Relaxed structures: ThAu

One point defect at a time was put into ThAu: Au-on-Th antisite; Au interstitial. The perfect cell has 24 atoms. Its lattice was held, and the atoms relaxed.

A neutral Au-on-Th antisite in ThAu (Cmcm), 24-atom cell, relaxed in r2SCAN:
{"group": "Imm2", "cell": {"a": 9.169, "b": 11.554, "c": 11.813}, "sites": [["Au", "2a", 0, 0, 0.0268], ["Au", "2b", 0, 0.5, 0.3268], ["Au", "2b", 0, 0.5, 0.5731], ["Au", "4c", 0.2391, 0, 0.2093], ["Au", "4d", 0, 0.1444, 0.5263], ["Au", "4d", 0, 0.3052, 0.0376], ["Au", "8e", 0.2498, 0.1667, 0.7051], ["Th", "2a", 0, 0, 0.7595], ["Th", "4c", 0.2188, 0.5, 0.9883], ["Th", "4d", 0, 0.1686, 0.261], ["Th", "4d", 0, 0.3307, 0.7738], ["Th", "8e", 0.2272, 0.3378, 0.4752]]}

A neutral Au-on-Th antisite in ThAu (Cmcm), 24-atom cell, relaxed in PBEsol:
{"group": "Imm2", "cell": {"a": 9.075, "b": 11.323, "c": 11.727}, "sites": [["Au", "2a", 0, 0, 0.0434], ["Au", "2b", 0, 0.5, 0.321], ["Au", "2b", 0, 0.5, 0.568], ["Au", "4c", 0.2437, 0, 0.2082], ["Au", "4d", 0, 0.1467, 0.5374], ["Au", "4d", 0, 0.3086, 0.0384], ["Au", "8e", 0.2447, 0.3387, 0.2008], ["Th", "2a", 0, 0, 0.7742], ["Th", "4c", 0.2233, 0.5, 0.9836], ["Th", "4d", 0, 0.1695, 0.2661], ["Th", "4d", 0, 0.3252, 0.7703], ["Th", "8e", 0.2316, 0.3384, 0.4705]]}

A neutral Au interstitial in ThAu (Cmcm), 24-atom cell, relaxed in r2SCAN:
{"group": "Imm2", "cell": {"a": 9.169, "b": 11.554, "c": 11.813}, "sites": [["Au", "2a", 0, 0, 0.0457], ["Au", "2b", 0, 0.5, 0.5508], ["Au", "2b", 0, 0.5, 0.964], ["Au", "4c", 0.2485, 0.5, 0.6984], ["Au", "4d", 0, 0.1891, 0.5539], ["Au", "4d", 0, 0.2852, 0.0484], ["Au", "8e", 0.2485, 0.1692, 0.6996], ["Th", "2a", 0, 0, 0.7796], ["Th", "2b", 0, 0.5, 0.2501], ["Th", "4c", 0.1961, 0, 0.4804], ["Th", "4d", 0, 0.1611, 0.27], ["Th", "4d", 0, 0.3337, 0.7735], ["Th", "8e", 0.2378, 0.3419, 0.4665]]}

A neutral Au interstitial in ThAu (Cmcm), 24-atom cell, relaxed in PBEsol:
{"group": "Imm2", "cell": {"a": 9.075, "b": 11.323, "c": 11.727}, "sites": [["Au", "2a", 0, 0, 0.0461], ["Au", "2b", 0, 0.5, 0.5528], ["Au", "2b", 0, 0.5, 0.9702], ["Au", "4c", 0.2491, 0.5, 0.6983], ["Au", "4d", 0, 0.1902, 0.5553], ["Au", "4d", 0, 0.2815, 0.049], ["Au", "8e", 0.2494, 0.1704, 0.6967], ["Th", "2a", 0, 0, 0.7787], ["Th", "2b", 0, 0.5, 0.2535], ["Th", "4c", 0.1961, 0, 0.4787], ["Th", "4d", 0, 0.1616, 0.2728], ["Th", "4d", 0, 0.3338, 0.7762], ["Th", "8e", 0.2373, 0.3425, 0.4638]]}
